Crystal record: K5H4Cl (Immm)

This crystal was built from Rb5H4Cl (Immm) by replacing Rb by K.

Structure relaxed by r2SCAN in our DFT code. Relaxed separately: the hybrid HSE06 (our DFT code), PBEsol (our DFT code) and the machine-learned potential SevenNet-0.

Computing times, on virtual CPUs of a shared AMD EPYC server
Method | k-points | One run
r2SCAN (our DFT code) | 6×6×6 | 44 s on 1 CPU
PBEsol (our DFT code) | 6×6×6 | 30 s on 1 CPU
r2SCAN+D4 (VASP) | 6×6×6 | not given
DD-PBE0 (our DFT code) | 4×4×4 | 58 s on 2 CPUs
HSE06 (our DFT code) | 4×4×4 | 37 s on 2 CPUs
SevenNet-0 | n/a | under 1 s on 1 CPU
One run is the wall time to compute the 10-atom cell from scratch, at fixed geometry with those k-points, plus any analysis of its bands, orbitals and charges, which differs between methods. One run of DD-PBE0 (our DFT code) leaves out the run for its permittivity. Semilocal runs correct the energies, forces and stresses of HSE06 (our DFT code) for a coarse k-mesh, and a single run's time leaves them out.

The HSE06 k-mesh is coarse, which can put its gap about 0.05 eV off.

The crystal is orthorhombic (Immm). Its primitive cell in POSCAR format:
K5H4Cl
1.0
-4.0899 0 0
0 5.9337 0
2.0449 -2.9668 -10.2857
H Cl K
4 1 5
Direct
0.3963 0.8963 0.7925
0.6037 0.1037 0.2075
0.2044 0.7044 0.4087
0.7956 0.2956 0.5913
0 0.5 0
0 0 0
0.8011 0.8011 0.6022
0.1989 0.1989 0.3978
0.6117 0.6117 0.2234
0.3883 0.3883 0.7766

Property | r2SCAN | HSE06 | PBEsol | SevenNet-0
Band gap (eV) | 4.07 | 4.65 | 3.48 | n/a
Formation energy (eV/atom) | −0.664 | −0.579 | −0.560 | −0.532
Volume per atom (Å³) | 24.96 | 25.24 | 24.26 | 25.56
Mean static permittivity | 8.1 | n/a | 9.1 | n/a
Bulk modulus (GPa) | n/a | 15 | 15 | 17
Harmonic-mean electron mass (m_e) | 0.628 | 0.602 | 0.608 | n/a
Mean electronic permittivity | 2.49 | n/a | 2.72 | n/a
Shear modulus (GPa) | n/a | 10 | 10 | 9
Debye temperature from elasticity (K) | n/a | 291 | 291 | 278

In r2SCAN the gap is indirect; the valence edge is mainly H s. The hybrid DD-PBE0 in our DFT code disagrees on the band gap, giving 6.49 eV.

At 0 K, r2SCAN finds no imaginary vibration at the zone centre.